Tetragonal AgPdMn2As2 from first principles

This crystal was built from AgCuMn2As2 (P-4m2; itself made from CuMnAs by substitution) by replacing Cu by Pd.

Structure relaxed by PBEsol in the program VASP. Relaxed separately: the machine-learned potential SevenNet-l3i5.

Computing times, on virtual CPUs of a shared server
Method | k-points | One run
PBEsol (VASP) | 10×10×5 | 3.5 min on 1 CPU
SevenNet-l3i5 | n/a | under 1 s on 1 CPU
One run is the wall time to compute the 6-atom cell from scratch, at fixed geometry with those k-points, plus any analysis of its bands, orbitals and charges, which differs between methods.

The density of states is a broadened average over interpolated bands, and can be 20% or more from the value at the Fermi level itself. The formation energy's elemental references include antiferromagnetic fcc Mn. Bulk AgPdMn2As2 was computed with parallel spins. At its relaxed geometry under PBEsol, the lower of two antiparallel starts ends about 70 meV per magnetic atom lower, so the moment, gap and stability given are not the ground state's.

The crystal is tetragonal, P-4m2 (No. 115), with a = 3.846 Å, c = 6.497 Å. Its sites are Mn 2g (0, 1/2, 0.177); Pd 1d (0, 0, 1/2); As 2g (1/2, 0, 0.205); Ag 1c (1/2, 1/2, 1/2).

Property | PBEsol | SevenNet-l3i5
Formation energy (eV/atom) | −0.008 | −0.084
Spin moment per atom (μB) | 1.34 | n/a
Volume per atom (Å³) | 16.02 | 16.64
Bulk modulus (GPa) | n/a | 89
Density of states at E_F (states/eV per atom) | 0.61 | n/a

It has no band gap in PBEsol.

At 0 K, SevenNet-l3i5 finds it unstable, with imaginary vibration in a supercell of 48 atoms (down to 51i cm⁻¹).